Relaxed structures from a DFT study of Fe on Ga's site in Ga2O3 (C2/m)

They can include metastable forms and reference structures, such as a clean host or a free molecule. Learned potentials proposed many of the starting structures, and made any amorphous part.

A periodic cell (FeGa31O48, charge -1, atomic moments summing to 3.8 μB), relaxed in r2SCAN:
80
Lattice="7.5168 1.5199 -5.6385 -6.1282 7.5993 -0.0024 4.7396 7.5993 5.6432" pbc="T T T"
O 3.416 6.084 -5.291
Ga 5.318 3.039 -4.59
Ga 5.306 6.077 -4.598
O 7.171 3.052 -4.275
O 1.044 7.59 -4.276
Ga 8.194 4.514 -3.983
Ga 2.07 6.129 -3.978
Fe 2.238 9.121 -3.939
O 4.893 1.52 -3.441
O 4.917 4.572 -3.433
O 4.951 7.603 -3.443
O 2.571 3.048 -2.203
O 2.56 6.088 -2.196
O 8.687 7.599 -2.214
O 2.562 12.154 -2.208
O 2.586 9.12 -2.085
Ga 5.417 4.563 -1.67
Ga -0.694 6.075 -1.682
Ga 5.407 7.601 -1.665
Ga -0.679 9.124 -1.701
Ga 5.407 10.63 -1.668
O 0.305 4.56 -1.375
O 6.418 6.084 -1.382
O 0.29 7.595 -1.362
O 6.417 9.115 -1.377
O 0.291 10.652 -1.364
O 6.414 12.147 -1.378
Ga 2.229 1.512 -1.062
Ga 8.332 6.076 -1.058
Ga 2.209 4.565 -1.043
Ga 2.202 7.603 -1.022
Ga 8.331 9.118 -1.048
Ga 2.202 10.64 -1.028
O 4.092 4.569 -0.35
O -2.012 6.055 -0.367
O -2.002 9.143 -0.372
O 10.202 9.12 -0.367
O 4.082 13.662 -0.369
O 4.103 7.593 -0.325
O 4.102 10.647 -0.331
O -4.018 7.6 0.237
O 8.162 7.593 0.335
O 2.035 3.042 0.353
O 2.034 6.083 0.364
O 2.034 9.12 0.409
O 8.16 10.643 0.351
O 2.033 12.158 0.354
Ga -2.208 7.597 1.01
Ga -2.21 10.638 1.033
Ga 3.933 12.163 1.045
Ga 3.93 15.203 1.044
Ga 3.924 6.084 1.06
Ga 3.924 9.122 1.069
O -0.301 4.548 1.377
O 5.836 6.081 1.366
O -0.307 7.595 1.379
O 5.839 9.134 1.372
O -0.304 10.646 1.384
O 5.838 12.172 1.384
Ga 6.832 7.608 1.641
Ga 0.687 6.067 1.656
Ga 0.681 9.119 1.676
Ga 6.838 10.658 1.669
Ga 0.703 12.162 1.662
O 3.566 4.558 2.204
O 3.584 7.599 2.229
O -2.561 9.114 2.191
O 3.571 10.649 2.216
O 3.536 13.667 2.201
O 1.162 9.123 3.443
O 1.17 12.154 3.434
O 1.199 15.196 3.393
Ga 4.056 7.599 4.012
Ga 4.042 10.639 3.991
Ga -2.093 12.153 3.976
O -1.083 13.666 4.245
O 5.052 9.126 4.251
Ga 0.804 10.642 4.605
Ga 0.829 13.687 4.581
O 2.691 10.651 5.276

A periodic cell (FeGa31O48, charge +1, atomic moments summing to 3.8 μB), relaxed in r2SCAN:
80
Lattice="7.5168 1.5199 -5.6385 -6.1282 7.5993 -0.0024 4.7396 7.5993 5.6432" pbc="T T T"
O 3.437 6.068 -5.299
Ga 5.315 3.038 -4.604
Ga 5.322 6.081 -4.601
O 7.308 3.024 -4.233
O 1.184 7.628 -4.236
Ga 8.263 4.597 -3.958
Ga 2.134 6.051 -3.97
Fe 2.162 9.125 -3.963
O 4.987 1.528 -3.439
O 4.986 4.553 -3.445
O 4.918 7.615 -3.448
O 2.572 3.049 -2.223
O 2.562 6.079 -2.192
O 8.712 7.605 -2.185
O 2.422 9.125 -2.216
O 2.564 12.172 -2.183
Ga 5.416 4.571 -1.659
Ga -0.707 6.079 -1.657
Ga 5.424 7.605 -1.67
Ga -0.701 9.122 -1.66
Ga 5.423 10.633 -1.677
O 0.288 4.56 -1.373
O 6.419 6.09 -1.375
O 0.283 7.598 -1.356
O 6.428 9.12 -1.389
O 0.282 10.651 -1.36
O 6.425 12.147 -1.395
Ga 2.196 1.536 -1.092
Ga 2.197 4.553 -1.045
Ga 8.328 6.097 -1.026
Ga 2.169 7.562 -0.999
Ga 8.337 9.125 -1.036
Ga 2.172 10.687 -0.995
O 4.084 4.563 -0.353
O -2.056 6.099 -0.352
O 4.068 7.62 -0.38
O -2.059 9.097 -0.359
O 4.073 10.629 -0.379
O 10.244 9.12 -0.335
O 4.105 13.694 -0.336
O 2.035 3.037 0.338
O -4.174 7.596 0.308
O 2.027 9.126 0.343
O 2.031 6.074 0.365
O 8.164 7.607 0.36
O 8.167 10.635 0.351
O 2.036 12.179 0.372
Ga -2.171 7.6 1.035
Ga 3.924 9.122 1.037
Ga -2.213 10.634 1.038
Ga 3.933 12.173 1.049
Ga 3.925 15.215 1.041
Ga 3.918 6.074 1.05
O -0.292 4.571 1.385
O 5.821 6.075 1.375
O -0.286 7.602 1.388
O 5.829 9.118 1.362
O -0.308 10.628 1.375
O 5.842 12.164 1.358
Ga 6.825 10.635 1.649
Ga 0.712 6.086 1.687
Ga 6.819 7.596 1.654
Ga 0.71 9.124 1.674
Ga 0.684 12.153 1.664
O 3.544 4.547 2.203
O 3.565 7.6 2.196
O -2.613 9.097 2.19
O 3.573 10.647 2.188
O 3.61 13.706 2.203
O 1.2 9.116 3.439
O 1.197 12.14 3.427
O 1.17 15.192 3.427
Ga 4.043 7.591 3.97
Ga 4.035 10.638 3.965
Ga -2.1 12.144 3.97
O 5.03 9.119 4.264
O -1.098 13.661 4.265
Ga 0.817 10.625 4.595
Ga 0.809 13.652 4.554
O 2.722 10.627 5.296

A periodic cell (FeGa31O48, charge +3, atomic moments summing to 1.9 μB), relaxed in r2SCAN:
80
Lattice="7.5168 1.5199 -5.6385 -6.1282 7.5993 -0.0024 4.7396 7.5993 5.6432" pbc="T T T"
O 3.438 6.094 -5.303
Ga 5.196 3.028 -4.624
Ga 5.334 6.073 -4.605
O 7.308 2.902 -4.201
O 1.175 7.75 -4.206
Ga 2.166 6.056 -3.967
Fe 2.125 9.125 -3.956
O 5.013 4.532 -3.454
O 4.967 7.6 -3.452
O 4.942 1.53 -3.434
O 2.577 3.087 -2.251
O 2.563 9.122 -2.347
O 2.574 6.108 -2.201
O 8.71 7.589 -2.183
O 2.567 12.148 -2.185
Ga 5.426 4.547 -1.658
Ga 5.434 7.588 -1.663
Ga -0.719 9.115 -1.652
Ga 5.434 10.644 -1.673
Ga -0.69 6.094 -1.647
O 0.291 4.567 -1.374
O 6.416 6.066 -1.361
O 0.334 7.62 -1.418
O 6.416 9.117 -1.396
O 0.326 10.619 -1.426
O 6.427 12.165 -1.406
Ga 2.205 1.598 -1.141
Ga 2.201 4.563 -1.052
Ga 8.309 9.122 -1.071
Ga 8.315 6.098 -1.025
Ga 2.184 7.524 -0.945
Ga 2.18 10.727 -0.944
O 4.086 4.542 -0.36
O -2.067 6.126 -0.357
O 4.071 7.618 -0.378
O -2.084 9.068 -0.363
O 4.075 10.635 -0.382
O 10.213 9.123 -0.327
O 4.092 13.719 -0.322
O 2.033 3.006 0.333
O 2.037 9.129 0.277
O 8.116 10.645 0.321
O 2.042 6.046 0.365
O 8.106 7.613 0.36
O 2.04 12.196 0.379
O -4.206 7.59 0.494
Ga 3.932 9.124 1.035
Ga -2.202 10.631 1.044
Ga 3.805 15.229 1.025
Ga 3.92 6.063 1.064
Ga -2.093 7.593 1.073
Ga 3.928 12.191 1.063
O -0.223 7.585 1.334
O -0.289 10.616 1.315
O -0.279 4.535 1.373
O 5.808 6.073 1.416
O 5.816 9.129 1.394
O 5.834 12.213 1.35
Ga 6.789 10.661 1.63
Ga 0.782 3.079 1.687
Ga 0.728 6.053 1.693
Ga 6.787 7.602 1.679
Ga 0.733 9.121 1.654
Ga 0.672 12.147 1.652
O 3.543 4.539 2.209
O 3.559 7.605 2.2
O -2.574 9.093 2.183
O 3.579 10.65 2.188
O 3.62 13.738 2.21
O 1.206 9.11 3.418
O 1.216 12.121 3.406
O 1.117 15.197 3.484
Ga 4.029 7.599 3.976
Ga 4.029 10.644 3.968
Ga -2.11 12.156 3.979
O 5.024 9.123 4.343
O -1.103 13.673 4.346
Ga 0.822 13.601 4.516
Ga 0.812 10.616 4.566
O 2.711 10.616 5.303

A periodic cell (FeGa31O48, charge -3), relaxed in r2SCAN:
80
Lattice="7.5168 1.5199 -5.6385 -6.1282 7.5993 -0.0024 4.7396 7.5993 5.6432" pbc="T T T"
O 3.437 6.083 -5.3
Ga 5.309 3.07 -4.674
Ga 5.33 6.071 -4.618
O 7.158 2.98 -4.303
O 1.032 7.642 -4.288
Ga 8.206 4.419 -3.977
Ga 2.118 6.226 -3.976
O 5.024 1.512 -3.477
O 4.901 4.552 -3.463
O 4.975 7.55 -3.421
Fe 0.903 9.116 -3.041
O 2.596 3.015 -2.179
O 2.611 6.1 -2.196
O 8.662 7.586 -2.245
O 2.597 12.128 -2.213
O 2.635 9.118 -2.139
Ga 5.43 4.513 -1.706
Ga -0.678 6.111 -1.704
Ga 5.426 7.563 -1.647
Ga -0.919 9.109 -1.587
Ga 5.426 10.623 -1.63
O 0.352 7.678 -1.53
O 0.353 10.549 -1.543
O 0.339 4.596 -1.397
O 6.431 6.031 -1.386
O 6.423 9.094 -1.388
O 6.426 12.154 -1.375
Ga 2.242 4.564 -1.052
Ga 8.337 6.055 -1.09
Ga 8.328 9.108 -1.08
Ga 2.17 1.474 -0.972
Ga 2.288 7.619 -1.019
Ga 2.287 10.616 -1.021
O -1.968 6.028 -0.372
O 10.185 9.113 -0.396
O 4.093 13.662 -0.384
O 4.125 4.557 -0.35
O 4.147 7.593 -0.29
O -2.075 9.18 -0.255
O 4.144 10.65 -0.284
O 2.038 6.099 0.347
O -4.038 7.579 0.252
O 8.159 7.587 0.313
O 8.151 10.64 0.336
O 2.045 12.134 0.329
O 2.025 3.068 0.366
O 2.049 9.105 0.42
Ga 3.926 15.155 0.973
Ga 3.94 6.094 1.071
Ga -2.359 7.589 1.122
Ga 3.936 9.121 1.114
Ga -2.225 10.663 1.081
Ga 3.961 12.166 1.054
O -0.358 7.578 1.305
O -0.288 10.654 1.322
O -0.288 4.481 1.377
O 5.856 6.089 1.373
O 5.854 9.156 1.385
O 5.87 12.232 1.405
Ga 0.651 6.045 1.617
Ga 6.849 7.621 1.652
Ga 0.649 9.092 1.65
Ga 6.85 10.694 1.689
Ga 0.732 12.164 1.661
O 3.571 4.582 2.214
O -2.555 9.147 2.244
O 3.575 10.666 2.225
O 3.514 13.668 2.183
O 3.599 7.599 2.251
O 1.133 9.125 3.422
O 1.167 12.176 3.439
O 1.263 15.234 3.392
Ga 4.076 7.602 4.039
Ga 4.065 10.68 3.989
Ga -2.062 12.168 3.979
O 5.043 9.148 4.241
O -1.055 13.677 4.235
Ga 0.807 10.662 4.589
Ga 0.854 13.732 4.626
O 2.702 10.645 5.255

A periodic cell (FeGa31O48, charge -3, atomic moments summing to 3.8 μB), relaxed in r2SCAN:
80
Lattice="7.5168 1.5199 -5.6385 -6.1282 7.5993 -0.0024 4.7396 7.5993 5.6432" pbc="T T T"
O 3.411 6.088 -5.297
Ga 5.31 3.034 -4.589
Ga 5.299 6.071 -4.596
O 7.154 3.038 -4.272
O 1.026 7.602 -4.27
Ga 8.191 4.493 -3.986
Ga 2.07 6.151 -3.977
Fe 2.283 9.121 -3.926
O 4.87 1.518 -3.442
O 4.905 4.565 -3.433
O 4.942 7.601 -3.449
O 2.579 3.054 -2.204
O 2.57 6.096 -2.195
O 8.696 7.595 -2.216
O 2.571 12.148 -2.21
O 2.618 9.121 -2.074
Ga 5.413 4.563 -1.669
Ga -0.696 6.08 -1.684
Ga 5.399 7.601 -1.666
Ga -0.683 9.124 -1.705
Ga 5.398 10.627 -1.67
O 0.309 4.564 -1.379
O 6.422 6.083 -1.389
O 0.3 7.6 -1.371
O 6.42 9.115 -1.385
O 0.299 10.649 -1.374
O 6.417 12.144 -1.383
Ga 2.237 1.516 -1.068
Ga 8.335 6.074 -1.063
Ga 8.333 9.116 -1.055
Ga 2.213 4.568 -1.045
Ga 2.209 7.605 -1.015
Ga 2.207 10.64 -1.023
O -2.009 6.053 -0.362
O -2 9.142 -0.369
O 10.201 9.12 -0.362
O 4.085 13.665 -0.362
O 4.094 4.567 -0.342
O 4.106 7.593 -0.311
O 4.105 10.651 -0.318
O -4.016 7.6 0.227
O 2.03 3.037 0.345
O 8.158 7.593 0.326
O 8.155 10.644 0.342
O 2.03 12.16 0.345
O 2.031 6.079 0.358
O 2.031 9.122 0.403
Ga -2.205 7.595 1.008
Ga -2.216 10.638 1.035
Ga 3.931 12.168 1.048
Ga 3.923 15.205 1.042
Ga 3.92 6.085 1.067
Ga 3.92 9.125 1.076
O -0.309 4.535 1.381
O 5.832 6.083 1.373
O -0.308 7.587 1.378
O 5.835 9.141 1.378
O -0.31 10.644 1.384
O 5.835 12.185 1.392
Ga 6.835 7.612 1.639
Ga 0.688 6.054 1.655
Ga 0.68 9.115 1.674
Ga 6.841 10.668 1.667
Ga 0.705 12.161 1.66
O 3.558 4.558 2.204
O 3.578 7.601 2.235
O -2.572 9.11 2.185
O 3.565 10.654 2.219
O 3.523 13.673 2.201
O 1.17 9.122 3.44
O 1.177 12.15 3.434
O 1.204 15.196 3.393
Ga 4.057 7.601 4.019
Ga 4.039 10.642 3.994
Ga -2.095 12.152 3.977
O -1.077 13.666 4.246
O 5.06 9.129 4.251
Ga 0.806 10.64 4.603
Ga 0.836 13.684 4.575
O 2.693 10.649 5.285

A periodic cell (FeGa31O48, charge -2, atomic moments summing to 1.2 μB), relaxed in r2SCAN:
80
Lattice="7.5168 1.5199 -5.6385 -6.1282 7.5993 -0.0024 4.7396 7.5993 5.6432" pbc="T T T"
O 3.412 6.075 -5.296
Ga 5.337 3.027 -4.595
Ga 5.297 6.069 -4.601
O 7.196 3.037 -4.286
O 1.057 7.595 -4.267
Ga 8.198 4.508 -3.983
Ga 2.07 6.131 -3.978
Fe 2.286 9.128 -3.927
O 4.894 1.521 -3.442
O 4.926 4.558 -3.441
O 4.919 7.606 -3.45
O 2.575 3.047 -2.205
O 2.566 6.084 -2.196
O 8.691 7.598 -2.215
O 2.561 12.156 -2.206
O 2.514 9.12 -2.081
Ga 5.406 4.57 -1.671
Ga -0.707 6.072 -1.686
Ga 5.397 7.603 -1.67
Ga -0.675 9.124 -1.701
Ga 5.402 10.624 -1.672
O 0.302 4.561 -1.379
O 6.415 6.089 -1.391
O 0.28 7.588 -1.359
O 6.418 9.112 -1.386
O 0.28 10.66 -1.361
O 6.413 12.141 -1.381
Ga 2.23 1.508 -1.072
Ga 8.332 6.08 -1.058
Ga 2.206 4.563 -1.045
Ga 2.19 7.596 -1.021
Ga 8.335 9.115 -1.047
Ga 2.19 10.644 -1.025
O -2.018 6.05 -0.363
O -2.002 9.139 -0.372
O 10.211 9.118 -0.367
O 4.087 13.664 -0.363
O 4.088 4.571 -0.347
O 4.095 7.597 -0.327
O 4.097 10.64 -0.333
O -4.045 7.601 0.207
O 2.034 3.041 0.345
O 8.168 7.594 0.329
O 8.162 10.639 0.346
O 2.027 12.158 0.347
O 2.028 6.079 0.361
O 2.026 9.116 0.413
Ga -2.217 7.595 0.997
Ga -2.215 10.636 1.029
Ga 3.93 12.161 1.041
Ga 3.946 15.206 1.048
Ga 3.919 6.083 1.063
Ga 3.917 9.12 1.071
O -0.312 4.542 1.379
O 5.834 6.078 1.361
O -0.318 7.584 1.382
O 5.837 9.134 1.367
O -0.312 10.64 1.387
O 5.833 12.171 1.385
Ga 6.836 7.606 1.632
Ga 0.683 6.058 1.657
Ga 0.673 9.109 1.677
Ga 6.842 10.658 1.664
Ga 0.701 12.157 1.662
O 3.559 4.553 2.201
O 3.584 7.597 2.229
O -2.582 9.105 2.185
O 3.564 10.651 2.212
O 3.534 13.67 2.194
O 1.163 9.118 3.442
O 1.174 12.147 3.434
O 1.21 15.19 3.382
Ga 4.064 7.599 4.013
Ga 4.04 10.639 3.986
Ga -2.097 12.147 3.973
O 5.058 9.129 4.231
O -1.082 13.659 4.233
Ga 0.805 10.634 4.606
Ga 0.825 13.683 4.575
O 2.696 10.641 5.279

A periodic cell (FeGa31O48, charge -2, atomic moments summing to 4.6 μB), relaxed in r2SCAN:
80
Lattice="7.5168 1.5199 -5.6385 -6.1282 7.5993 -0.0024 4.7396 7.5993 5.6432" pbc="T T T"
O 3.413 6.086 -5.293
Ga 5.314 3.036 -4.591
Ga 5.302 6.073 -4.598
O 7.165 3.042 -4.271
O 1.036 7.6 -4.27
Ga 8.192 4.503 -3.983
Ga 2.071 6.142 -3.977
Fe 2.26 9.121 -3.932
O 4.88 1.519 -3.442
O 4.912 4.567 -3.433
O 4.947 7.601 -3.447
O 2.575 3.051 -2.202
O 2.566 6.092 -2.195
O 8.69 7.596 -2.215
O 2.566 12.152 -2.208
O 2.604 9.121 -2.08
Ga 5.415 4.562 -1.669
Ga -0.696 6.078 -1.683
Ga 5.403 7.6 -1.666
Ga -0.683 9.124 -1.703
Ga 5.403 10.627 -1.67
O 0.307 4.563 -1.377
O 6.419 6.083 -1.385
O 0.296 7.598 -1.369
O 6.418 9.114 -1.381
O 0.295 10.649 -1.371
O 6.415 12.145 -1.38
Ga 2.231 1.515 -1.063
Ga 8.333 6.076 -1.059
Ga 8.331 9.116 -1.052
Ga 2.211 4.567 -1.044
Ga 2.205 7.605 -1.018
Ga 2.204 10.64 -1.025
O -2.011 6.055 -0.365
O -2.001 9.141 -0.371
O 10.202 9.12 -0.365
O 4.084 13.665 -0.366
O 4.093 4.567 -0.346
O 4.105 7.593 -0.318
O 4.104 10.649 -0.324
O -4.017 7.6 0.233
O 8.16 7.594 0.33
O 8.156 10.644 0.346
O 2.031 12.158 0.349
O 2.032 3.04 0.35
O 2.033 6.081 0.36
O 2.033 9.12 0.404
Ga -2.205 7.595 1.009
Ga -2.213 10.638 1.034
Ga 3.932 12.166 1.046
Ga 3.926 15.204 1.042
Ga 3.923 6.085 1.063
Ga 3.922 9.124 1.072
O -0.305 4.54 1.378
O 5.834 6.083 1.37
O -0.306 7.59 1.375
O 5.837 9.138 1.376
O -0.307 10.645 1.382
O 5.837 12.18 1.39
Ga 6.835 7.611 1.641
Ga 0.687 6.059 1.656
Ga 0.681 9.117 1.673
Ga 6.84 10.664 1.668
Ga 0.704 12.162 1.661
O 3.563 4.558 2.203
O 3.582 7.601 2.232
O -2.565 9.111 2.188
O 3.567 10.652 2.217
O 3.529 13.671 2.2
O 1.164 9.122 3.44
O 1.172 12.151 3.434
O 1.2 15.196 3.395
Ga 4.058 7.601 4.015
Ga 4.04 10.642 3.992
Ga -2.094 12.152 3.976
O -1.081 13.666 4.247
O 5.055 9.129 4.253
Ga 0.804 10.64 4.604
Ga 0.831 13.685 4.579
O 2.692 10.65 5.28

A periodic cell (FeGa31O48, atomic moments summing to 4.8 μB), relaxed in r2SCAN:
80
Lattice="7.5168 1.5199 -5.6385 -6.1282 7.5993 -0.0024 4.7396 7.5993 5.6432" pbc="T T T"
O 3.423 6.081 -5.29
Ga 5.3 3.046 -4.597
Ga 5.315 6.082 -4.598
O 7.208 3.057 -4.262
O 1.078 7.59 -4.268
Ga 8.227 4.565 -3.971
Ga 2.094 6.081 -3.977
Fe 2.102 9.122 -3.979
O 4.943 1.522 -3.442
O 4.945 4.565 -3.436
O 4.953 7.601 -3.439
O 2.567 3.045 -2.207
O 2.563 6.084 -2.202
O 8.694 7.601 -2.203
O 2.562 9.119 -2.176
O 2.566 12.157 -2.2
Ga 5.423 4.559 -1.663
Ga -0.696 6.076 -1.669
Ga 5.426 7.598 -1.663
Ga -0.695 9.119 -1.675
Ga 5.425 10.635 -1.667
O 0.3 4.558 -1.375
O 6.424 6.078 -1.375
O 0.297 7.598 -1.377
O 6.424 9.118 -1.376
O 0.297 10.641 -1.377
O 6.422 12.156 -1.378
Ga 2.215 1.521 -1.054
Ga 2.206 4.561 -1.044
Ga 8.333 6.082 -1.044
Ga 2.202 7.595 -1.03
Ga 8.333 9.122 -1.046
Ga 2.202 10.642 -1.031
O 4.092 4.564 -0.353
O -2.027 6.072 -0.36
O -2.025 9.127 -0.362
O 10.218 9.121 -0.35
O 4.095 10.64 -0.351
O 4.091 13.679 -0.356
O 4.095 7.601 -0.35
O -4.064 7.599 0.316
O 2.036 3.039 0.352
O 2.035 6.08 0.357
O 8.158 7.6 0.35
O 2.035 9.12 0.366
O 8.158 10.641 0.353
O 2.035 12.162 0.355
Ga 3.923 6.082 1.05
Ga -2.2 7.598 1.032
Ga -2.205 10.638 1.038
Ga 3.925 12.161 1.044
Ga 3.91 15.197 1.041
Ga 3.924 9.122 1.052
O -0.295 4.561 1.376
O 5.831 6.081 1.375
O -0.297 7.601 1.375
O 5.831 9.125 1.376
O -0.298 10.644 1.374
O 5.831 12.163 1.374
Ga 0.699 6.082 1.663
Ga 6.826 7.604 1.66
Ga 0.695 9.123 1.665
Ga 6.827 10.645 1.665
Ga 0.702 12.163 1.662
O 3.56 4.558 2.202
O 3.57 7.601 2.21
O -2.565 9.116 2.197
O 3.568 10.643 2.208
O 3.56 13.679 2.203
O 1.175 9.121 3.436
O 1.178 12.156 3.434
O 1.183 15.199 3.425
Ga 4.042 7.596 3.986
Ga 4.042 10.637 3.982
Ga -2.093 12.156 3.972
O 5.04 9.117 4.272
O -1.09 13.673 4.266
Ga 0.812 10.639 4.595
Ga 0.823 13.678 4.586
O 2.703 10.64 5.286

A periodic cell (FeGa31O48, charge +2, atomic moments summing to 0.9 μB), relaxed in r2SCAN:
80
Lattice="7.5168 1.5199 -5.6385 -6.1282 7.5993 -0.0024 4.7396 7.5993 5.6432" pbc="T T T"
O 3.433 6.088 -5.303
Ga 5.249 3.017 -4.613
Ga 5.325 6.07 -4.602
O 7.303 2.911 -4.222
O 1.174 7.742 -4.227
Ga 8.266 4.565 -3.959
Ga 2.138 6.092 -3.973
Fe 2.173 9.126 -3.947
O 5.009 4.532 -3.452
O 4.93 1.527 -3.431
O 4.947 7.6 -3.449
O 2.507 9.122 -2.298
O 2.57 3.075 -2.235
O 2.566 6.102 -2.201
O 8.707 7.591 -2.187
O 2.563 12.154 -2.188
Ga 5.423 4.554 -1.66
Ga -0.697 6.093 -1.652
Ga 5.429 7.592 -1.665
Ga -0.714 9.118 -1.661
Ga 5.428 10.637 -1.676
O 0.289 4.568 -1.373
O 6.417 6.073 -1.364
O 0.316 7.614 -1.397
O 6.42 9.116 -1.394
O 0.311 10.63 -1.406
O 6.425 12.155 -1.403
Ga 2.2 1.577 -1.114
Ga 2.2 4.563 -1.051
Ga 8.319 9.121 -1.061
Ga 8.322 6.095 -1.026
Ga 2.181 7.539 -0.966
Ga 2.18 10.711 -0.966
O 4.086 4.551 -0.357
O -2.062 6.113 -0.357
O 4.073 7.619 -0.374
O -2.073 9.079 -0.361
O 4.078 10.636 -0.377
O 10.217 9.122 -0.34
O 4.098 13.711 -0.329
O 2.031 3.016 0.338
O 2.036 9.127 0.297
O 8.138 10.644 0.331
O 2.039 6.058 0.365
O -4.188 7.589 0.436
O 8.131 7.609 0.359
O 2.039 12.187 0.375
Ga 3.935 9.127 1.038
Ga -2.209 10.632 1.042
Ga 3.86 15.237 1.031
Ga 3.923 6.07 1.06
Ga -2.125 7.59 1.057
Ga 3.933 12.191 1.058
O -0.296 10.618 1.336
O -0.286 4.533 1.375
O 5.817 6.079 1.403
O -0.247 7.583 1.353
O 5.828 9.133 1.387
O 5.841 12.209 1.354
Ga 6.809 10.665 1.638
Ga 0.717 6.05 1.687
Ga 6.808 7.605 1.674
Ga 0.724 9.117 1.656
Ga 0.676 12.149 1.656
O 3.549 4.544 2.205
O 3.568 7.607 2.202
O -2.592 9.092 2.185
O 3.579 10.654 2.187
O 3.621 13.733 2.205
O 1.2 9.111 3.422
O 1.207 12.126 3.414
O 1.127 15.197 3.473
Ga 4.04 7.598 3.98
Ga 4.03 10.646 3.968
Ga -2.107 12.15 3.975
O 5.024 9.127 4.319
O -1.103 13.666 4.319
Ga 0.816 13.617 4.532
Ga 0.813 10.617 4.579
O 2.715 10.619 5.301

A periodic cell (FeGa31O48, charge +2, atomic moments summing to 2.9 μB), relaxed in r2SCAN:
80
Lattice="7.5168 1.5199 -5.6385 -6.1282 7.5993 -0.0024 4.7396 7.5993 5.6432" pbc="T T T"
O 3.441 6.074 -5.305
Ga 5.263 3.042 -4.607
Ga 5.33 6.079 -4.6
O 7.303 3.023 -4.216
O 1.178 7.63 -4.249
Ga 2.151 6.033 -3.976
Fe 2.07 9.124 -3.981
O 4.976 1.527 -3.436
O 4.987 4.552 -3.445
O 4.954 7.606 -3.445
O 2.468 9.138 -2.321
O 2.576 3.063 -2.232
O 2.569 6.086 -2.203
O 8.714 7.602 -2.178
O 2.575 12.173 -2.182
Ga 5.42 4.562 -1.659
Ga 5.437 7.596 -1.664
Ga -0.716 9.118 -1.652
Ga 5.437 10.64 -1.672
Ga -0.702 6.086 -1.649
O 0.288 4.563 -1.376
O 6.421 6.077 -1.362
O 0.311 7.608 -1.396
O 6.43 9.119 -1.386
O 0.302 10.635 -1.398
O 6.43 12.159 -1.399
Ga 2.194 1.576 -1.098
Ga 2.2 4.557 -1.048
Ga 8.324 6.101 -1.02
Ga 2.181 7.534 -0.986
Ga 8.331 9.127 -1.047
Ga 2.18 10.716 -0.985
O 4.088 4.552 -0.354
O -2.067 6.119 -0.352
O 4.069 7.62 -0.387
O -2.077 9.074 -0.355
O 4.075 10.627 -0.385
O 10.235 9.124 -0.328
O 4.098 13.702 -0.327
O 2.036 3.026 0.338
O 2.032 9.126 0.282
O 8.15 10.64 0.339
O 2.04 6.061 0.362
O -4.221 7.572 0.436
O 8.14 7.61 0.371
O 2.038 12.183 0.374
Ga 3.93 9.121 1.027
Ga -2.206 10.632 1.045
Ga 3.873 15.214 1.036
Ga 3.923 6.068 1.054
Ga -2.128 7.592 1.067
Ga 3.928 12.178 1.057
O -0.293 10.624 1.34
O -0.283 4.57 1.379
O 5.818 6.078 1.4
O -0.247 7.6 1.356
O 5.824 9.116 1.385
O 5.835 12.169 1.355
Ga 6.814 10.639 1.642
Ga 0.767 3.098 1.688
Ga 0.728 6.079 1.693
Ga 6.811 7.598 1.682
Ga 0.731 9.126 1.655
Ga 0.681 12.152 1.658
O 3.546 4.545 2.205
O 3.558 7.604 2.192
O -2.579 9.096 2.19
O 3.569 10.64 2.184
O 3.601 13.715 2.211
O 1.207 9.114 3.424
O 1.207 12.133 3.416
O 1.131 15.196 3.483
Ga 4.033 7.597 3.967
Ga 4.03 10.641 3.962
Ga -2.108 12.149 3.976
O 5.025 9.122 4.307
O -1.105 13.668 4.299
Ga 0.808 13.616 4.549
Ga 0.821 10.621 4.578
O 2.719 10.625 5.298

A periodic cell (FeGa31O48, charge -1, atomic moments summing to 3.9 μB), relaxed in r2SCAN:
80
Lattice="7.5168 1.5199 -5.6385 -6.1282 7.5993 -0.0024 4.7396 7.5993 5.6432" pbc="T T T"
O 3.406 6.046 -5.296
Ga 5.322 3.031 -4.598
Ga 5.314 6.072 -4.594
O 7.23 3.038 -4.256
O 1.096 7.599 -4.264
Ga 8.235 4.557 -3.968
Ga 2.096 6.08 -3.977
Ga 2.114 9.116 -3.985
O 4.959 1.515 -3.443
O 4.954 4.534 -3.437
O 4.887 7.49 -3.398
O 2.551 3.046 -2.215
O 2.543 6.077 -2.199
O 8.704 7.595 -2.192
O 2.562 9.113 -2.2
O 2.561 12.164 -2.192
Ga 5.432 4.558 -1.665
Ga -0.717 6.073 -1.658
Ga 5.415 7.584 -1.674
Ga -0.713 9.127 -1.662
Ga 5.414 10.639 -1.682
O 0.299 4.557 -1.386
O 6.432 6.073 -1.351
O 0.284 7.6 -1.381
O 6.412 9.113 -1.377
O 0.31 10.641 -1.383
O 6.426 12.151 -1.365
Ga 2.223 1.517 -1.036
Ga 2.203 4.558 -1.045
Ga 8.336 6.08 -1.037
Ga 2.194 7.597 -1.043
Ga 8.326 9.118 -1.048
Ga 2.21 10.636 -1.047
O 4.097 4.584 -0.358
O -2.046 5.963 -0.39
O 10.227 9.113 -0.355
O -2.045 9.231 -0.397
O 4.101 13.677 -0.355
O 4.09 7.605 -0.345
O 4.096 10.639 -0.345
O 2.018 3.065 0.34
O -4.146 7.596 0.3
O 2.039 6.082 0.353
O 8.169 7.6 0.356
O 2.042 9.127 0.353
O 8.163 10.624 0.354
O 2.042 12.16 0.358
Ga 3.929 6.089 1.039
Ga 3.929 9.123 1.044
Ga -2.205 10.641 1.033
Ga 3.926 12.157 1.046
Ga 3.931 15.196 1.045
Fe -2.206 7.596 1.068
O -0.285 4.552 1.391
O 5.839 6.088 1.378
O -0.248 7.599 1.389
O 5.836 9.118 1.374
O -0.286 10.645 1.374
O 5.83 12.161 1.375
Ga 0.71 6.077 1.669
Ga 6.841 7.604 1.67
Ga 0.708 9.121 1.664
Ga 6.828 10.642 1.659
Ga 0.703 12.163 1.662
O 3.568 4.58 2.197
O 3.568 7.606 2.206
O -2.634 9.224 2.233
O 3.567 10.639 2.208
O 3.569 13.678 2.199
O 1.184 9.119 3.441
O 1.166 12.148 3.431
O 1.199 15.195 3.43
Ga 4.05 7.593 3.98
Ga 4.044 10.636 3.984
Ga -2.085 12.148 3.966
O -1.086 13.668 4.25
O 5.044 9.117 4.253
Ga 0.814 10.634 4.597
Ga 0.831 13.675 4.609
O 2.708 10.611 5.289
